Relaxed structures: RbPb2Br5

One point defect at a time was put into RbPb2Br5: Rb vacancy; Pb vacancy; F interstitial. The perfect cell has 32 atoms. Its lattice was held, and the atoms relaxed.

RbPb2Br5 (I4/mcm), relaxed in r2SCAN:
{"group": "I4/mcm", "cell": {"a": 8.478, "c": 14.845}, "sites": [["Br", "4c", 0, 0, 0], ["Br", "16l", 0.1557, 0.3443, 0.1336], ["Pb", "8h", 0.1665, 0.3335, 0.5], ["Rb", "4a", 0, 0, 0.25]]}

RbPb2Br5 (I4/mcm), relaxed in PBEsol:
{"group": "I4/mcm", "cell": {"a": 8.338, "c": 14.602}, "sites": [["Br", "4c", 0, 0, 0], ["Br", "16l", 0.1535, 0.3465, 0.1339], ["Pb", "8h", 0.1621, 0.3379, 0.5], ["Rb", "4a", 0, 0, 0.25]]}

RbPb2Br5 (I4/mcm), relaxed in r2SCAN+rVV10:
{"group": "I4/mcm", "cell": {"a": 8.397, "c": 14.397}, "sites": [["Br", "4c", 0, 0, 0], ["Br", "16l", 0.1546, 0.3454, 0.1371], ["Pb", "8h", 0.1636, 0.3364, 0.5], ["Rb", "4a", 0, 0, 0.25]]}

A neutral Rb vacancy in RbPb2Br5 (I4/mcm), 32-atom cell, relaxed in r2SCAN:
{"group": "C222", "cell": {"a": 11.99, "b": 14.845, "c": 11.99}, "sites": [["Br", "4g", 0, 0.2559, 0], ["Br", "4h", 0, 0.2481, 0.5], ["Br", "8l", 0.0932, 0.1166, 0.2488], ["Br", "8l", 0.1037, 0.3808, 0.2559], ["Br", "8l", 0.2428, 0.1186, 0.8989], ["Br", "8l", 0.25, 0.1165, 0.5942], ["Pb", "4k", 0.25, 0.25, 0.0763], ["Pb", "4k", 0.25, 0.25, 0.4141], ["Pb", "8l", 0.0812, 0.2531, 0.7519], ["Rb", "2a", 0, 0, 0], ["Rb", "2c", 0, 0.5, 0.5], ["Rb", "2d", 0, 0, 0.5]]}

A neutral Rb vacancy in RbPb2Br5 (I4/mcm), 32-atom cell, relaxed in PBEsol:
{"group": "C222", "cell": {"a": 11.792, "b": 14.602, "c": 11.792}, "sites": [["Br", "4g", 0, 0.2537, 0], ["Br", "4h", 0, 0.2486, 0.5], ["Br", "8l", 0.096, 0.1164, 0.2492], ["Br", "8l", 0.1048, 0.381, 0.2542], ["Br", "8l", 0.2444, 0.1183, 0.8973], ["Br", "8l", 0.2497, 0.1164, 0.5972], ["Pb", "4k", 0.25, 0.25, 0.0816], ["Pb", "4k", 0.25, 0.25, 0.4107], ["Pb", "8l", 0.0857, 0.2526, 0.7521], ["Rb", "2a", 0, 0, 0], ["Rb", "2c", 0, 0.5, 0.5], ["Rb", "2d", 0, 0, 0.5]]}

A neutral Rb vacancy in RbPb2Br5 (I4/mcm), 32-atom cell, relaxed in r2SCAN+rVV10:
{"group": "C222", "cell": {"a": 11.875, "b": 14.397, "c": 11.875}, "sites": [["Br", "4g", 0, 0.2544, 0], ["Br", "4h", 0, 0.2495, 0.5], ["Br", "8l", 0.0946, 0.114, 0.2495], ["Br", "8l", 0.1023, 0.3863, 0.2535], ["Br", "8l", 0.2452, 0.1143, 0.8994], ["Br", "8l", 0.2495, 0.1131, 0.5956], ["Pb", "4k", 0.25, 0.25, 0.0799], ["Pb", "4k", 0.25, 0.25, 0.4118], ["Pb", "8l", 0.0841, 0.2548, 0.7525], ["Rb", "2a", 0, 0, 0], ["Rb", "2c", 0, 0.5, 0.5], ["Rb", "2d", 0, 0, 0.5]]}

A neutral Pb vacancy in RbPb2Br5 (I4/mcm), 32-atom cell, relaxed in r2SCAN:
31
Lattice="-4.239 4.239 7.4227 4.239 -4.239 7.4227 8.478 8.478 0" pbc="T T T"
Br 4.186 4.178 0.121
Br 7.209 5.529 1.865
Br 1.238 2.767 2.081
Rb 8.63 8.23 3.712
Rb 4.241 4.034 3.773
Br -1.275 2.983 4.999
Br 5.336 7.031 5.241
Br 2.854 1.201 5.447
Br 1.229 5.487 5.359
Br 7.195 2.974 5.516
Br 9.825 5.605 5.586
Pb 9.802 2.7 7.073
Pb 6.921 5.582 7.073
Pb 3.131 -1.089 7.29
Pb 2.672 6.93 7.388
Br 8.386 8.446 7.364
Pb 1.461 2.747 7.51
Br 4.16 4.205 7.543
Pb -1.511 5.719 7.51
Pb 5.448 9.706 7.553
Br -1.413 2.845 9.313
Br 5.511 7.228 9.288
Br 1.181 5.439 9.433
Br 2.748 1.257 9.504
Br 8.494 4.273 9.469
Br 10.073 5.853 10.796
Rb 8.211 8.649 11.134
Rb 4.015 4.26 11.196
Br 7.012 5.355 12.664
Br 1.183 2.872 12.87
Br 8.427 8.405 14.786

A neutral Pb vacancy in RbPb2Br5 (I4/mcm), 32-atom cell, relaxed in PBEsol:
31
Lattice="-4.169 4.169 7.301 4.169 -4.169 7.301 8.338 8.338 0" pbc="T T T"
Br 4.106 4.111 0.131
Br 7.084 5.419 1.835
Br 1.193 2.72 2.05
Rb 8.508 8.079 3.638
Rb 4.153 3.959 3.72
Br -1.174 3.013 4.949
Br 5.217 6.93 5.153
Br 2.806 1.179 5.336
Br 1.187 5.375 5.291
Br 7.052 2.901 5.416
Br 9.637 5.486 5.497
Pb 9.631 2.67 6.963
Pb 6.82 5.48 6.963
Pb 3.089 -1.062 7.216
Br 8.235 8.299 7.222
Pb 2.662 6.849 7.298
Pb 1.403 2.73 7.367
Br 4.093 4.125 7.432
Pb -1.457 5.59 7.367
Pb 5.353 9.541 7.352
Br -1.374 2.814 9.129
Br 5.401 7.102 9.136
Br 8.391 4.24 9.333
Br 1.144 5.332 9.293
Br 2.702 1.211 9.351
Br 9.946 5.795 10.67
Rb 8.061 8.526 10.939
Rb 3.941 4.171 11.021
Br 6.912 5.235 12.454
Br 1.161 2.825 12.637
Br 8.281 8.254 14.523

A neutral Pb vacancy in RbPb2Br5 (I4/mcm), 32-atom cell, relaxed in r2SCAN+rVV10:
31
Lattice="-4.1984 4.1984 7.1987 4.1984 -4.1984 7.1987 8.3968 8.3968 0" pbc="T T T"
Br 4.142 4.156 0.106
Br 7.124 5.474 1.892
Br 1.245 2.779 2.045
Rb 4.193 4.048 3.647
Rb 8.537 8.183 3.61
Br -1.301 2.916 4.761
Br 1.216 5.433 5.146
Br 5.289 7.005 5.08
Br 2.847 1.209 5.229
Br 7.101 2.921 5.305
Br 9.719 5.539 5.379
Pb 9.695 2.704 6.856
Pb 6.884 5.515 6.856
Pb 3.126 -1.054 7.106
Pb 2.673 6.89 7.195
Br 8.323 8.365 7.173
Pb 1.431 2.752 7.265
Br 4.138 4.16 7.305
Pb -1.465 5.648 7.265
Pb 5.388 9.605 7.335
Br -1.377 2.839 9.082
Br 5.456 7.142 9.09
Br 2.76 1.263 9.244
Br 8.239 4.059 9.234
Br 1.174 5.391 9.209
Br 9.904 5.724 10.355
Rb 4.03 4.211 10.846
Rb 8.165 8.556 10.809
Br 6.987 5.307 12.279
Br 1.191 2.866 12.427
Br 8.347 8.341 14.372

A neutral F interstitial in RbPb2Br5 (I4/mcm), 32-atom cell, relaxed in r2SCAN:
33
Lattice="-4.239 4.239 7.4227 4.239 -4.239 7.4227 8.478 8.478 0" pbc="T T T"
Br 1.386 2.853 1.963
Br 6.851 5.866 2.284
Rb 0.117 -0.03 3.733
Rb 4.269 4.122 3.733
Br -1.209 2.92 5.292
Br 1.319 5.448 5.292
Br 7.164 2.865 5.404
Br 9.852 5.553 5.404
Br 2.95 1.289 5.483
Br 5.517 7.2 5.512
Pb 2.893 6.958 7.183
Pb 5.759 9.824 7.183
Pb 2.953 -1.489 7.291
Pb 5.728 1.286 7.291
Br -4.173 4.218 7.357
Pb -1.374 5.613 7.395
Br 0.021 8.412 7.357
Br 4.278 4.252 7.5
Br 8.465 8.439 7.5
Pb 1.475 2.764 7.578
Pb 9.817 2.9 7.561
Pb 7.087 5.63 8.052
Br 4.971 7.746 9.214
Br -1.288 2.912 9.321
Br 1.327 5.527 9.321
Br 7.218 2.771 9.376
Br 9.946 5.499 9.376
Br 2.962 1.277 9.469
F 6.822 5.895 10.189
Rb 4.47 4.401 11.101
Rb 8.316 8.247 11.101
Br 1.337 2.902 12.805
Br 7.242 5.475 13.148

A neutral F interstitial in RbPb2Br5 (I4/mcm), 32-atom cell, relaxed in PBEsol:
33
Lattice="-4.169 4.169 7.301 4.169 -4.169 7.301 8.338 8.338 0" pbc="T T T"
Br 1.342 2.827 1.928
Br 6.794 5.713 2.221
Rb 0.113 -0.045 3.676
Rb 4.214 4.056 3.676
Br -1.153 2.89 5.211
Br 1.279 5.322 5.211
Br 2.912 1.257 5.377
Br 7.079 2.853 5.359
Br 9.654 5.428 5.359
Br 5.449 7.058 5.432
Pb 2.82 6.878 7.081
Pb 5.629 9.687 7.081
Pb 2.912 -1.411 7.227
Pb 5.58 1.257 7.227
Br -4.102 4.137 7.233
Br 0.032 8.271 7.233
Pb -1.324 5.493 7.255
Pb 1.41 2.759 7.419
Pb 9.64 2.867 7.393
Br 4.212 4.17 7.38
Br 8.337 8.295 7.38
Pb 6.987 5.52 7.81
Br 4.884 7.623 9.103
Br -1.247 2.877 9.191
Br 1.292 5.416 9.191
Br 2.937 1.232 9.291
Br 7.124 2.724 9.253
Br 9.783 5.383 9.253
F 6.674 5.833 9.975
Rb 4.376 4.328 10.909
Rb 8.179 8.131 10.909
Br 1.3 2.869 12.594
Br 7.129 5.378 12.867

A neutral F interstitial in RbPb2Br5 (I4/mcm), 32-atom cell, relaxed in r2SCAN+rVV10 (doubtful: this method may have relaxed the cell to another structure than the given one):
33
Lattice="-4.1984 4.1984 7.1987 4.1984 -4.1984 7.1987 8.3968 8.3968 0" pbc="T T T"
Br 1.365 2.833 1.958
Br 6.892 5.703 2.217
Rb 0.127 -0.01 3.652
Rb 4.209 4.071 3.652
Br -1.207 2.894 5.112
Br 1.304 5.406 5.112
Br 2.941 1.257 5.296
Br 7.13 2.819 5.253
Br 9.776 5.465 5.253
Br 5.51 7.086 5.369
Pb 2.809 6.92 7.029
Pb 5.676 9.786 7.029
Pb -1.319 5.518 7.134
Pb 2.932 -1.428 7.2
Pb 5.627 1.266 7.2
Pb 9.755 2.84 7.171
Br -4.139 4.16 7.17
Br 0.039 8.337 7.17
Pb 1.417 2.781 7.332
Br 4.263 4.202 7.269
Br 8.393 8.332 7.269
Pb 7.143 5.452 7.426
Br -1.246 2.875 9.145
Br 1.323 5.444 9.145
Br 2.941 1.257 9.229
Br 7.206 2.757 9.183
Br 9.838 5.39 9.183
Br 4.754 7.842 9.315
F 6.573 6.022 9.461
Rb 4.405 4.334 10.715
Rb 8.261 8.19 10.715
Br 1.327 2.871 12.402
Br 7.153 5.442 12.525
